Crystal record: Fe3CoIr3In (Pmmm)

Fe3CoIr3In was modelled from Fe3Rh4In (Pmmm; itself made from FeRh by substitution) by replacing Rh by Ir, then replacing 25% of the Ir by Co in an ordered pattern.

Method
We optimised the atoms and lattice with plane-wave PBEsol, keeping the symmetry. We then ran r2SCAN on the result. For comparison we relaxed it with the machine-learned potential SevenNet-l3i5.

Computing times, on virtual CPUs of a shared Intel Xeon (Granite Rapids) server
Method | k-points | One run
PBEsol | 12×9×4 | 88 s on 6 CPUs
r2SCAN | 12×9×4 | 3.5 min on 2 CPUs
SevenNet-l3i5 | n/a | under 1 s on 1 CPU
One run is the wall time to compute the 8-atom cell from scratch, at fixed geometry with those k-points, plus any analysis of its bands, orbitals and charges, which differs between methods.

The density of states is a broadened average over interpolated bands, and can be 20% or more from the value at the Fermi level itself. The spins were started parallel, and another order may lie lower.

Properties
Property | PBEsol | SevenNet-l3i5 | r2SCAN
Formation energy (eV/atom) | 0.106 | −0.024 | n/a
Spin moment per atom (μB) | 1.56 | n/a | 1.72
Volume per atom (Å³) | 13.52 | 13.93 | n/a
Density of states within 0.4 eV of E_F (states/eV per atom) | 0.96 | n/a | 0.48

It has no band gap in PBEsol, and the states at the Fermi level are mainly Fe d and Ir d.

Stability
At 0 K, SevenNet-l3i5 finds it unstable, with imaginary vibration at the zone centre (down to 50i cm⁻¹). In PBEsol it is unstable against its elements.

Structure
{"space_group": "Pmmm (No. 47)", "abc_angstrom": [3.005, 4.229, 8.509], "angles": [90, 90, 90], "sites": [["Fe", "2q", 0, 0, 0.2442], ["Fe", "1g", 0, 0.5, 0.5], ["Co", "1b", 0.5, 0, 0], ["Ir", "2t", 0.5, 0.5, 0.2642], ["Ir", "1d", 0.5, 0, 0.5], ["In", "1e", 0, 0.5, 0]]}